Relaxed structures: Ru4Pt2NiAl7

Hydrostatic pressure was applied to Ru4Pt2NiAl7. The atoms and the lattice relaxed at each pressure.

Ru4Pt2NiAl7 (P4mm), at 8 GPa, relaxed in r2SCAN (VASP):
{"group": "P4mm", "cell": {"a": 2.984, "c": 20.233}, "sites": [["Al", "1a", 0, 0, 0.0038], ["Al", "1a", 0, 0, 0.1438], ["Al", "1a", 0, 0, 0.277], ["Al", "1a", 0, 0, 0.4291], ["Al", "1a", 0, 0, 0.5654], ["Al", "1a", 0, 0, 0.7207], ["Al", "1a", 0, 0, 0.8601], ["Ni", "1b", 0.5, 0.5, 0.2151], ["Pt", "1b", 0.5, 0.5, 0.3509], ["Pt", "1b", 0.5, 0.5, 0.6416], ["Ru", "1b", 0.5, 0.5, 0.0774], ["Ru", "1b", 0.5, 0.5, 0.4964], ["Ru", "1b", 0.5, 0.5, 0.7868], ["Ru", "1b", 0.5, 0.5, 0.9318]]}

Ru4Pt2NiAl7 (P4mm), at 8 GPa, relaxed in PBEsol (VASP):
{"group": "P4mm", "cell": {"a": 2.979, "c": 20.182}, "sites": [["Al", "1a", 0, 0, 0.0036], ["Al", "1a", 0, 0, 0.1439], ["Al", "1a", 0, 0, 0.2771], ["Al", "1a", 0, 0, 0.4291], ["Al", "1a", 0, 0, 0.5655], ["Al", "1a", 0, 0, 0.7206], ["Al", "1a", 0, 0, 0.8602], ["Ni", "1b", 0.5, 0.5, 0.215], ["Pt", "1b", 0.5, 0.5, 0.3511], ["Pt", "1b", 0.5, 0.5, 0.6417], ["Ru", "1b", 0.5, 0.5, 0.0771], ["Ru", "1b", 0.5, 0.5, 0.4966], ["Ru", "1b", 0.5, 0.5, 0.7869], ["Ru", "1b", 0.5, 0.5, 0.9318]]}

Ru4Pt2NiAl7 (P4mm), at 12 GPa, relaxed in r2SCAN (VASP):
{"group": "P4mm", "cell": {"a": 2.968, "c": 20.134}, "sites": [["Al", "1a", 0, 0, 0.0039], ["Al", "1a", 0, 0, 0.144], ["Al", "1a", 0, 0, 0.2768], ["Al", "1a", 0, 0, 0.429], ["Al", "1a", 0, 0, 0.5654], ["Al", "1a", 0, 0, 0.7207], ["Al", "1a", 0, 0, 0.8602], ["Ni", "1b", 0.5, 0.5, 0.215], ["Pt", "1b", 0.5, 0.5, 0.3509], ["Pt", "1b", 0.5, 0.5, 0.6416], ["Ru", "1b", 0.5, 0.5, 0.0775], ["Ru", "1b", 0.5, 0.5, 0.4964], ["Ru", "1b", 0.5, 0.5, 0.7869], ["Ru", "1b", 0.5, 0.5, 0.9319]]}

Ru4Pt2NiAl7 (P4mm), at 12 GPa, relaxed in PBEsol (VASP):
{"group": "P4mm", "cell": {"a": 2.963, "c": 20.083}, "sites": [["Al", "1a", 0, 0, 0.0037], ["Al", "1a", 0, 0, 0.1441], ["Al", "1a", 0, 0, 0.2769], ["Al", "1a", 0, 0, 0.4289], ["Al", "1a", 0, 0, 0.5655], ["Al", "1a", 0, 0, 0.7205], ["Al", "1a", 0, 0, 0.8603], ["Ni", "1b", 0.5, 0.5, 0.2149], ["Pt", "1b", 0.5, 0.5, 0.351], ["Pt", "1b", 0.5, 0.5, 0.6417], ["Ru", "1b", 0.5, 0.5, 0.0771], ["Ru", "1b", 0.5, 0.5, 0.4965], ["Ru", "1b", 0.5, 0.5, 0.787], ["Ru", "1b", 0.5, 0.5, 0.9318]]}
